Relaxed structures: CuI3

One point defect at a time was put into CuI3: Cu vacancy; I-on-Cu antisite; I vacancy (site 3 of 3). The perfect cell has 32 atoms. Its lattice was held, and the atoms relaxed.

CuI3 (P-1), relaxed in r2SCAN:
{"group": "P-1", "cell": {"a": 6.545, "b": 7.054, "c": 7.095, "alpha": 112.77, "beta": 91.62, "gamma": 104.77}, "sites": [["Cu", "2i", 0.0482, 0.3023, 0.1095], ["I", "2i", 0.1869, 0.982, 0.7783], ["I", "2i", 0.2688, 0.6582, 0.094], ["I", "2i", 0.2876, 0.3385, 0.4293]]}

CuI3 (P-1), relaxed in PBEsol:
{"group": "P-1", "cell": {"a": 6.231, "b": 6.889, "c": 7.005, "alpha": 66.35, "beta": 74.43, "gamma": 89.4}, "sites": [["Cu", "2i", 0.0534, 0.0953, 0.7098], ["I", "2i", 0.2039, 0.7743, 0.0087], ["I", "2i", 0.2739, 0.0916, 0.3398], ["I", "2i", 0.2773, 0.4323, 0.6661]]}

A neutral Cu vacancy in CuI3 (P-1), 32-atom cell, relaxed in r2SCAN:
31
Lattice="5.9163 -2.8363 6.8928 -9.025 3.7924 5.877 -5.2576 -9.8026 6.0852" pbc="T T T"
I -1.281 -0.611 1.426
I -1.525 -3.944 3.592
I 1.015 -2.263 5.223
I -2.83 -0.335 5.608
Cu -0.221 -4.608 5.7
I -5.216 -5.737 6.629
Cu -7.41 -1.285 6.727
I -6.571 1.206 6.679
I 1.747 -5.455 7.164
Cu -0.907 -1.154 7.179
I -8.691 -3.451 7.346
I -1.936 -3.457 7.762
I -4.526 -8.866 8.884
I -6.149 -1.92 8.902
I 0.392 -1.855 9.336
I -8.752 -6.976 9.571
I -3.956 -0.115 9.946
I -2.499 -6.949 9.959
I -6.387 -5.343 11.099
Cu -7.237 -7.725 11.535
I 0.167 -5.373 11.641
I -10.139 -3.307 11.647
Cu -1.025 -7.659 11.925
I -1.822 -10.113 12.177
I -3.499 -3.233 12.175
Cu -2.727 -0.753 12.179
Cu -8.087 -4.143 13.08
I -5.415 -8.452 13.245
I -9.131 -6.356 13.94
I -6.824 -4.827 15.293
I -6.905 -8.382 17.419

A neutral Cu vacancy in CuI3 (P-1), 32-atom cell, relaxed in PBEsol:
31
Lattice="5.7489 -2.8803 6.7708 -8.5447 3.8666 5.5863 -4.7897 -9.6295 5.8375" pbc="T T T"
I -1.304 -0.62 1.388
I -1.273 -3.882 3.439
I 1.12 -2.156 5.079
I -2.7 -0.315 5.5
Cu -0.188 -4.544 5.646
Cu -6.884 -1.197 6.303
I -4.712 -5.607 6.394
I -6.17 1.34 6.399
Cu -0.723 -1.223 6.88
I 1.827 -5.41 6.975
I -1.843 -3.513 7.506
I -5.759 -1.851 8.514
I -4.038 -8.688 8.569
I 0.442 -1.872 9.105
I -8.05 -6.772 9.174
I -1.967 -6.828 9.579
I -3.566 0.013 9.586
I -5.764 -5.165 10.627
I 0.494 -5.198 11.225
I -9.465 -3.232 11.157
Cu -6.83 -7.449 11.355
I -3.149 -3.141 11.728
Cu -0.793 -7.43 11.756
I -1.348 -10.007 11.918
Cu -2.477 -0.632 11.853
Cu -7.379 -4.057 12.476
I -4.834 -8.312 12.756
I -8.457 -6.338 13.33
I -2.42 -6.307 13.702
I -6.237 -4.756 14.718
I -6.126 -8.08 16.823

A neutral I-on-Cu antisite in CuI3 (P-1), 32-atom cell, relaxed in r2SCAN:
32
Lattice="5.9163 -2.8363 6.8928 -9.025 3.7924 5.877 -5.2576 -9.8026 6.0852" pbc="T T T"
I -1.619 -4.182 3.552
I -5.201 -2 4.456
I 0.674 -2.571 5.033
I -2.922 -0.353 5.55
Cu -0.406 -4.808 5.79
I -6.772 1.238 6.718
I -4.851 -5.194 6.753
Cu -7.672 -1.166 6.885
Cu -0.912 -1.204 7.021
I 1.655 -5.657 7.182
I -5.654 -7.976 7.437
I -1.964 -3.436 7.782
I 4.362 -3.66 8.129
I -6.169 -1.876 8.841
I 0.374 -1.76 9.191
I -8.863 -6.88 9.544
I -3.689 -8.985 9.551
I -3.987 -0.094 9.804
I -1.334 -6.432 10.189
I -6.377 -5.349 11.017
I -1.968 -9.974 11.622
Cu -7.528 -7.569 11.678
I -10.275 -3.471 11.79
I -3.523 -3.297 12.023
Cu -2.827 -0.776 12.068
Cu -1.203 -7.682 12.475
I -5.536 -8.506 13.125
Cu -8.171 -4.307 13.126
I -9.176 -6.606 13.71
I -2.731 -6.364 14.103
I -6.783 -5.006 15.245
I -6.898 -8.479 17.186

A neutral I-on-Cu antisite in CuI3 (P-1), 32-atom cell, relaxed in PBEsol:
32
Lattice="5.7489 -2.8803 6.7708 -8.5447 3.8666 5.5863 -4.7897 -9.6295 5.8375" pbc="T T T"
I -1.429 -4.033 3.446
I 0.839 -2.464 4.9
I -2.714 -0.326 5.317
Cu -0.294 -4.702 5.688
Cu -6.949 -1.149 6.274
I -6.277 1.35 6.283
I -4.408 -4.975 6.443
Cu -0.693 -1.167 6.741
I 1.765 -5.564 7.016
I -5.111 -7.761 7.134
I -1.76 -3.402 7.594
I 4.312 -3.669 8.01
I -5.8 -1.788 8.481
I 0.462 -1.776 8.974
I -8.169 -6.604 9.164
I -3.249 -9.042 9.256
I -3.63 0.001 9.412
I -1.41 -6.571 9.808
I -5.721 -5.142 10.636
I 0.574 -4.852 11.055
Cu -6.907 -7.409 11.258
I -9.574 -3.317 11.297
I -1.395 -10.016 11.572
I -3.195 -3.179 11.614
Cu -2.536 -0.659 11.678
Cu -0.949 -7.591 12.128
Cu -7.447 -4.174 12.535
I -4.926 -8.295 12.689
I -8.496 -6.461 13.22
I -2.415 -6.252 13.723
I -6.25 -4.881 14.744
I -6.118 -8.183 16.562

A neutral I vacancy (site 3 of 3) in CuI3 (P-1), 32-atom cell, relaxed in r2SCAN:
31
Lattice="5.9163 -2.8363 6.8928 -9.025 3.7924 5.877 -5.2576 -9.8026 6.0852" pbc="T T T"
I -1.229 -0.473 1.366
I -1.383 -3.966 3.528
I -5.228 -2.125 4.546
I 0.807 -2.438 5.036
I -3.061 -0.406 5.64
Cu -0.377 -4.67 5.86
Cu -5.744 -8.194 6.183
I -4.984 -5.825 6.717
I -6.686 1.222 6.706
Cu -7.569 -1.189 6.855
I 1.702 -5.524 7.243
I -8.511 -3.549 7.3
Cu -1.133 -1.195 7.256
I -2.065 -3.536 7.706
I -6.053 -1.942 8.824
I 0.43 -1.709 9.238
I -8.619 -6.902 9.502
I -3.981 -0.158 9.86
I -1.388 -6.637 10.239
I -6.277 -5.416 10.923
I -10.137 -3.387 11.722
Cu -7.585 -7.491 11.816
I -2.024 -10.231 11.954
I -3.53 -3.298 12.124
Cu -2.876 -0.744 12.223
Cu -1.249 -7.848 12.516
I -5.624 -8.547 13.142
Cu -8.254 -4.108 13.365
I -9.206 -6.47 13.739
I -6.642 -4.854 15.245
I -6.955 -8.326 17.455

A neutral I vacancy (site 3 of 3) in CuI3 (P-1), 32-atom cell, relaxed in PBEsol:
31
Lattice="5.7489 -2.8803 6.7708 -8.5447 3.8666 5.5863 -4.7897 -9.6295 5.8375" pbc="T T T"
I -1.246 -0.427 1.362
I -1.333 -3.921 3.438
I -5.095 -2.137 4.471
I 0.911 -2.308 4.942
I -2.896 -0.427 5.525
Cu -0.222 -4.602 5.681
Cu -5.224 -8.013 5.936
Cu -6.953 -1.152 6.372
I -6.249 1.336 6.375
I -4.441 -5.631 6.472
Cu -0.769 -1.296 6.803
I 1.826 -5.469 6.991
I -7.968 -3.444 7.063
I -1.824 -3.562 7.594
I -5.691 -1.837 8.536
I 0.441 -1.838 9.041
I -8.015 -6.776 9.141
I -3.623 -0.028 9.551
I -1.566 -6.545 9.784
I -5.717 -5.173 10.662
I -9.416 -3.251 11.213
Cu -6.979 -7.412 11.394
I -1.544 -9.883 11.631
I -3.204 -3.183 11.756
Cu -2.595 -0.646 11.875
Cu -0.66 -7.446 11.994
Cu -7.355 -4.101 12.535
I -4.972 -8.407 12.605
I -8.535 -6.367 13.288
I -6.217 -4.789 14.762
I -6.092 -8.059 16.91
